Relaxed structures: Ba2MgIrO6

Hydrostatic pressure was applied to Ba2MgIrO6. The atoms and the lattice relaxed at each pressure.

Ba2MgIrO6 (Fm-3m), at 5 GPa, spin-polarized, not the ground state, relaxed in PBE (VASP):
{"group": "Fm-3m", "cell": {"a": 8.072}, "sites": [["Ba", "8c", 0.25, 0.25, 0.25], ["Ir", "4b", 0, 0, 0.5], ["Mg", "4a", 0, 0, 0], ["O", "24e", 0, 0, 0.2579]]}

Ba2MgIrO6 (Fm-3m), at 10 GPa, spin-polarized, not the ground state, relaxed in PBE (VASP):
{"group": "Fm-3m", "cell": {"a": 7.984}, "sites": [["Ba", "8c", 0.25, 0.25, 0.25], ["Ir", "4b", 0, 0, 0.5], ["Mg", "4a", 0, 0, 0], ["O", "24e", 0, 0, 0.2566]]}

Ba2MgIrO6 (Fm-3m), at 20 GPa, spin-polarized, not the ground state, relaxed in PBE (VASP):
{"group": "Fm-3m", "cell": {"a": 7.841}, "sites": [["Ba", "8c", 0.25, 0.25, 0.25], ["Ir", "4b", 0, 0, 0.5], ["Mg", "4a", 0, 0, 0], ["O", "24e", 0, 0, 0.2546]]}
